Relaxed structures: Fe4Ni

Films of Fe4Ni with (10-11) faces were cut to different thicknesses. Each has the bulk's composition, and bare surfaces. Indices refer to the conventional cell of the ordered crystal (R-3m). On the cubic axes of the simpler crystal in which Fe and Ni aren't told apart, (10-11) is of the type {733}. The in-plane lattice was held at the bulk's, and all atoms relaxed.

Fe4Ni (R-3m), spin-polarized, relaxed in r2SCAN+rVV10:
{"group": "R-3m", "cell": {"a": 2.55, "c": 31.052}, "sites": [["Fe", "6c", 0, 0, 0.2006], ["Fe", "6c", 0, 0, 0.3981], ["Ni", "3a", 0, 0, 0]]}

The (10-11) surface of Fe4Ni (R-3m), 4.2 Å film, spin-polarized, relaxed in r2SCAN:
10
Lattice="10.497 -0.0181 0 -0.3074 2.5399 0 0 0 16.7767" pbc="T T F"
Fe 8.12 2.271 6.53
Fe 4.102 0.496 7.104
Ni 10.151 1.229 7.38
Fe 5.997 2.014 7.598
Fe 1.779 0.215 8.077
Fe 8.109 0.981 8.7
Fe 3.584 1.722 9.178
Ni 9.927 2.49 9.397
Fe 5.787 0.7 9.673
Fe 1.461 1.465 10.246

The (10-11) surface of Fe4Ni (R-3m), 4.2 Å film, spin-polarized, relaxed in PBEsol:
10
Lattice="10.0905 0 0 -0.2914 2.4073 0 0 0 16.7767" pbc="T T F"
Fe 7.632 2.145 6.569
Fe 3.829 0.463 6.851
Ni 9.698 1.174 7.355
Fe 5.633 1.903 7.705
Fe 1.75 0.212 8.006
Fe 7.757 0.939 8.771
Fe 3.584 1.655 9.072
Ni 9.609 2.384 9.421
Fe 5.679 0.687 9.926
Fe 1.584 1.413 10.207

The (10-11) surface of Fe4Ni (R-3m), 4.2 Å film, spin-polarized, relaxed in r2SCAN+rVV10:
10
Lattice="10.4564 -0.019 0 -0.3064 2.5319 0 0 0 16.7767" pbc="T T F"
Fe 8.084 2.263 6.527
Fe 4.083 0.494 7.097
Ni 10.11 1.224 7.381
Fe 5.971 2.007 7.602
Fe 1.774 0.215 8.075
Fe 8.077 0.978 8.701
Fe 3.573 1.717 9.175
Ni 9.89 2.482 9.396
Fe 5.767 0.698 9.68
Fe 1.46 1.461 10.25

The (10-11) surface of Fe4Ni (R-3m), 6.3 Å film, spin-polarized, relaxed in r2SCAN:
15
Lattice="10.497 -0.0181 0 -0.3074 2.5399 0 0 0 18.8715" pbc="T T F"
Fe 8.051 2.263 6.558
Fe 4.056 0.491 6.77
Ni 10.097 1.222 7.389
Fe 5.841 1.996 7.621
Fe 1.761 0.213 7.907
Fe 8.003 0.969 8.704
Fe 3.676 1.733 8.909
Ni 9.887 2.485 9.436
Fe 5.907 0.715 9.963
Fe 1.581 1.48 10.168
Fe 7.823 2.235 10.965
Fe 3.742 0.453 11.25
Ni 9.984 1.208 11.483
Fe 5.527 1.958 12.102
Fe 1.533 0.185 12.314

The (10-11) surface of Fe4Ni (R-3m), 6.3 Å film, spin-polarized, relaxed in PBEsol:
15
Lattice="10.0905 0 0 -0.2914 2.4073 0 0 0 18.8715" pbc="T T F"
Fe 7.549 2.135 6.473
Fe 3.687 0.446 6.7
Ni 9.602 1.162 7.316
Fe 5.507 1.888 7.621
Fe 1.657 0.201 7.906
Fe 7.645 0.925 8.68
Fe 3.54 1.65 8.918
Ni 9.508 2.372 9.436
Fe 5.676 0.687 9.953
Fe 1.571 1.411 10.192
Fe 7.559 2.136 10.966
Fe 3.709 0.449 11.25
Ni 9.705 1.175 11.555
Fe 5.529 1.891 12.171
Fe 1.668 0.202 12.398

The (10-11) surface of Fe4Ni (R-3m), 6.3 Å film, spin-polarized, relaxed in r2SCAN+rVV10:
15
Lattice="10.4564 -0.019 0 -0.3064 2.5319 0 0 0 18.8715" pbc="T T F"
Fe 8.013 2.254 6.557
Fe 4.034 0.488 6.767
Ni 10.055 1.217 7.391
Fe 5.816 1.988 7.625
Fe 1.754 0.212 7.908
Fe 7.97 0.965 8.706
Fe 3.662 1.728 8.909
Ni 9.848 2.476 9.436
Fe 5.884 0.712 9.962
Fe 1.576 1.475 10.166
Fe 7.792 2.228 10.964
Fe 3.73 0.451 11.247
Ni 9.948 1.204 11.48
Fe 5.512 1.952 12.105
Fe 1.533 0.186 12.314

The (10-11) surface of Fe4Ni (R-3m), 8.4 Å film, spin-polarized, relaxed in r2SCAN+rVV10:
20
Lattice="10.4564 -0.019 0 -0.3064 2.5319 0 0 0 20.9664" pbc="T T F"
Fe 7.981 2.25 6.489
Fe 3.987 0.483 6.693
Ni 10.016 1.212 7.374
Fe 5.778 1.984 7.524
Fe 1.71 0.207 7.86
Fe 7.92 0.959 8.625
Fe 3.614 1.722 8.829
Ni 9.8 2.471 9.425
Fe 5.823 0.705 9.858
Fe 1.504 1.467 10.113
Fe 7.738 2.221 10.853
Fe 3.726 0.451 11.108
Ni 9.899 1.198 11.541
Fe 5.628 1.966 12.138
Fe 1.629 0.197 12.342
Fe 7.838 0.949 13.106
Fe 3.465 1.704 13.442
Ni 9.683 2.456 13.592
Fe 5.561 0.673 14.274
Fe 1.261 1.437 14.477
